Relaxed structures: Ti3In

In Ti3In, one Ti atom in 18 was replaced by Sc, V or Mn. All runs used one cell of 24 atoms, in which the atoms and the lattice relaxed.

Ti3In (P63/mmc), relaxed in r2SCAN+rVV10:
{"group": "P6_3/mmc", "cell": {"a": 5.88, "c": 4.759}, "sites": [["In", "2d", "1/3", "2/3", 0.75], ["Ti", "6h", 0.1656, 0.3311, 0.25]]}

Sc substituting for Ti in Ti3In (P63/mmc), 1 in 18, relaxed in r2SCAN:
24
Lattice="-5.9198 0 -4.7921 2.9621 5.1393 -4.7949 2.9621 -5.1393 -4.7949" pbc="T T T"
Ti 0.004 -1.702 -10.776
Ti 1.447 0.788 -10.795
Ti -1.47 0.858 -10.785
Ti -2.958 -3.427 -8.389
In -0.004 -3.432 -8.396
Ti 4.468 -0.855 -8.392
Ti -1.499 -0.821 -8.422
Ti 1.502 -0.828 -8.427
In -2.958 1.731 -8.389
Ti 0.009 1.687 -8.387
In 2.97 1.707 -8.384
Ti -1.502 4.284 -8.388
Ti 1.518 -4.351 -5.985
In -2.97 -1.715 -5.981
Sc 0.002 -1.717 -5.992
In 2.974 -1.715 -6.004
Ti -4.446 0.858 -5.993
Ti -1.492 0.883 -5.995
Ti 1.496 0.883 -5.99
In 0.002 3.409 -5.992
Ti 2.962 3.437 -6.004
Ti -1.499 -0.828 -3.558
Ti 1.503 -0.821 -3.563
Ti -0.005 1.687 -3.598

Sc substituting for Ti in Ti3In (P63/mmc), 1 in 18, relaxed in PBEsol:
24
Lattice="-5.8525 0 -4.7549 2.9286 5.0862 -4.7578 2.9286 -5.0862 -4.7578" pbc="T T T"
Ti 0.005 -1.681 -10.698
Ti -1.445 0.844 -10.7
Ti 1.42 0.775 -10.71
Ti -1.473 -0.811 -8.357
Ti 1.473 -0.816 -8.362
Ti -2.924 -3.395 -8.324
In -0.004 -3.396 -8.333
Ti 4.423 -0.838 -8.327
In -2.924 1.712 -8.324
Ti 0.009 1.668 -8.321
In 2.936 1.69 -8.317
Ti -1.491 4.248 -8.323
In 2.94 -1.697 -5.958
Ti 2.928 3.406 -5.952
Ti 1.512 -4.311 -5.94
In -2.937 -1.697 -5.934
Sc 0.002 -1.7 -5.946
Ti -4.403 0.844 -5.947
Ti -1.468 0.869 -5.949
Ti 1.472 0.869 -5.943
In 0.002 3.375 -5.946
Ti -0.005 1.668 -3.571
Ti -1.469 -0.816 -3.53
Ti 1.477 -0.811 -3.535

Sc substituting for Ti in Ti3In (P63/mmc), 1 in 18, relaxed in r2SCAN+rVV10:
24
Lattice="-5.9016 0 -4.778 2.9529 5.1222 -4.7805 2.9529 -5.1222 -4.7805" pbc="T T T"
Ti 1.443 0.788 -10.761
Ti -1.467 0.856 -10.752
Ti 0.004 -1.696 -10.742
Ti -2.949 -3.414 -8.364
In -0.005 -3.421 -8.37
Ti 4.453 -0.852 -8.368
Ti -1.495 -0.819 -8.395
Ti 1.5 -0.828 -8.4
In -2.949 1.726 -8.364
Ti 0.01 1.682 -8.362
In 2.961 1.701 -8.359
Ti -1.496 4.27 -8.362
Ti 1.513 -4.334 -5.969
In -2.962 -1.71 -5.963
Sc 0.002 -1.712 -5.975
In 2.965 -1.71 -5.986
Ti -4.431 0.856 -5.975
Ti -1.489 0.88 -5.977
Ti 1.493 0.88 -5.972
In 0.002 3.398 -5.975
Ti 2.953 3.426 -5.987
Ti 1.498 -0.819 -3.554
Ti -0.006 1.682 -3.587
Ti -1.496 -0.828 -3.549

V substituting for Ti in Ti3In (P63/mmc), 1 in 18, relaxed in r2SCAN:
24
Lattice="-5.9058 0 -4.7531 2.9545 5.0712 -4.7551 2.9545 -5.0712 -4.7551" pbc="T T T"
Ti 0.009 -1.668 -10.7
Ti -1.463 0.843 -10.696
Ti 1.487 0.89 -10.696
Ti -2.952 -3.429 -8.32
In 0.008 -3.38 -8.316
Ti -1.447 -0.868 -8.293
Ti 1.455 -0.86 -8.296
Ti 4.424 -0.843 -8.321
In -2.952 1.678 -8.32
Ti -0.009 1.664 -8.319
In 2.949 1.692 -8.325
Ti -1.467 4.229 -8.321
In -2.951 -1.691 -5.95
Ti 1.47 -4.181 -5.945
In 2.953 -1.691 -5.936
V 0.001 -1.602 -5.943
Ti -4.44 0.843 -5.943
Ti -1.452 0.82 -5.94
Ti 1.455 0.82 -5.946
In 0.001 3.393 -5.943
Ti 2.948 3.403 -5.941
Ti -1.452 -0.86 -3.59
Ti 1.45 -0.868 -3.593
Ti 0.012 1.664 -3.568

V substituting for Ti in Ti3In (P63/mmc), 1 in 18, relaxed in PBEsol:
24
Lattice="-5.8387 0 -4.7159 2.921 5.0208 -4.7179 2.921 -5.0208 -4.7179" pbc="T T T"
Ti 0.007 -1.646 -10.615
Ti -1.44 0.83 -10.613
Ti 1.467 0.877 -10.614
Ti -2.918 -3.398 -8.255
In 0.007 -3.346 -8.252
Ti 4.382 -0.832 -8.255
Ti -0.007 1.644 -8.256
In -2.918 1.662 -8.255
In 2.916 1.675 -8.259
Ti -1.459 4.189 -8.256
Ti -1.425 -0.853 -8.227
Ti 1.434 -0.846 -8.23
Ti 1.457 -4.143 -5.897
In -2.916 -1.673 -5.904
In 2.919 -1.673 -5.889
V 0.001 -1.585 -5.897
Ti -4.396 0.83 -5.896
Ti -1.427 0.807 -5.893
Ti 1.429 0.807 -5.9
In 0.001 3.358 -5.897
Ti 2.916 3.375 -5.897
Ti 1.428 -0.853 -3.567
Ti -1.431 -0.846 -3.563
Ti 0.01 1.644 -3.537

V substituting for Ti in Ti3In (P63/mmc), 1 in 18, relaxed in r2SCAN+rVV10:
24
Lattice="-5.8886 0 -4.7424 2.944 5.0534 -4.742 2.944 -5.0534 -4.742" pbc="T T T"
Ti 0.006 -1.66 -10.673
Ti -1.462 0.841 -10.67
Ti 1.481 0.89 -10.667
Ti -2.945 -3.419 -8.299
In 0.006 -3.368 -8.295
Ti -1.446 -0.866 -8.272
Ti 1.449 -0.858 -8.273
Ti 4.407 -0.841 -8.299
In -2.945 1.672 -8.299
Ti -0.012 1.658 -8.297
In 2.938 1.686 -8.302
Ti -1.464 4.213 -8.298
Ti 1.462 -4.164 -5.93
In -2.943 -1.684 -5.935
In 2.943 -1.684 -5.92
V 0 -1.596 -5.928
Ti -4.427 0.841 -5.928
Ti -1.449 0.818 -5.926
Ti 1.449 0.818 -5.929
In 0 3.381 -5.928
Ti 2.938 3.393 -5.925
Ti -1.45 -0.858 -3.582
Ti 1.446 -0.866 -3.583
Ti 0.011 1.658 -3.558

Mn substituting for Ti in Ti3In (P63/mmc), 1 in 18, spin-polarized, relaxed in r2SCAN (doubtful: the cells may be in different spin or electronic states, so their differences needn't come from the stated change):
24
Lattice="-5.8607 0 -4.7757 2.9284 5.1958 -4.7733 2.9284 -5.1958 -4.7733" pbc="T T T"
Ti 0.007 -1.758 -10.732
Ti -1.469 0.838 -10.746
Ti 1.41 0.812 -10.738
Ti -2.932 -3.498 -8.356
In -2.932 1.738 -8.356
In 2.919 1.746 -8.381
Ti -0.019 1.756 -8.357
Ti -1.481 4.372 -8.362
In 0.007 -3.45 -8.327
Ti -1.414 -0.815 -8.341
Ti 1.413 -0.815 -8.329
Ti 4.406 -0.824 -8.346
Ti 1.515 -4.384 -5.97
In -2.915 -1.756 -5.986
Mn -0.002 -1.754 -5.968
Ti -4.394 0.838 -5.965
Ti -1.43 0.845 -5.966
Ti 1.427 0.845 -5.969
Ti 2.918 3.438 -5.976
In -0.002 3.458 -5.968
In 2.912 -1.756 -5.949
Ti -1.416 -0.815 -3.606
Ti 1.411 -0.815 -3.594
Ti 0.016 1.756 -3.579

Mn substituting for Ti in Ti3In (P63/mmc), 1 in 18, spin-polarized, relaxed in PBEsol:
24
Lattice="-5.8092 0 -4.7128 2.9002 5.0469 -4.7073 2.9002 -5.0469 -4.7073" pbc="T T T"
Ti -0.002 -1.661 -10.585
Ti -1.457 0.83 -10.602
Ti 1.424 0.867 -10.596
Ti -2.908 -3.42 -8.243
In 0.01 -3.364 -8.232
Ti -1.406 -0.846 -8.212
Ti 1.391 -0.834 -8.197
Ti 4.348 -0.823 -8.235
In -2.908 1.671 -8.243
Ti -0.027 1.687 -8.248
In 2.882 1.683 -8.248
Ti -1.455 4.224 -8.245
Ti 1.469 -4.18 -5.884
In -2.889 -1.684 -5.907
Mn -0.004 -1.708 -5.886
In 2.882 -1.684 -5.866
Ti -4.359 0.83 -5.884
Ti -1.384 0.814 -5.89
Ti 1.376 0.814 -5.883
In -0.004 3.393 -5.886
Ti 2.895 3.386 -5.896
Ti -1.398 -0.834 -3.576
Ti 1.398 -0.846 -3.561
Ti 0.02 1.687 -3.525

Mn substituting for Ti in Ti3In (P63/mmc), 1 in 18, spin-polarized, relaxed in r2SCAN+rVV10 (doubtful: the cells may be in different spin or electronic states, so their differences needn't come from the stated change):
24
Lattice="-5.8363 0 -4.7616 2.916 5.1766 -4.7589 2.916 -5.1766 -4.7589" pbc="T T T"
Ti 0.005 -1.756 -10.701
Ti -1.463 0.832 -10.714
Ti 1.406 0.809 -10.707
In 2.906 1.741 -8.357
Ti -2.92 -3.482 -8.331
In 0.007 -3.435 -8.301
Ti -1.411 -0.813 -8.315
Ti 1.408 -0.812 -8.303
Ti 4.384 -0.82 -8.322
In -2.92 1.732 -8.331
Ti -0.02 1.756 -8.332
Ti -1.471 4.356 -8.337
Ti 1.506 -4.368 -5.952
In -2.903 -1.75 -5.968
Ti 1.419 0.838 -5.951
Ti 2.907 3.421 -5.958
Mn -0.002 -1.744 -5.95
In 2.899 -1.75 -5.931
Ti -4.377 0.832 -5.947
Ti -1.423 0.838 -5.948
In -0.002 3.446 -5.95
Ti -1.412 -0.812 -3.596
Ti 1.408 -0.813 -3.584
Ti 0.016 1.756 -3.567
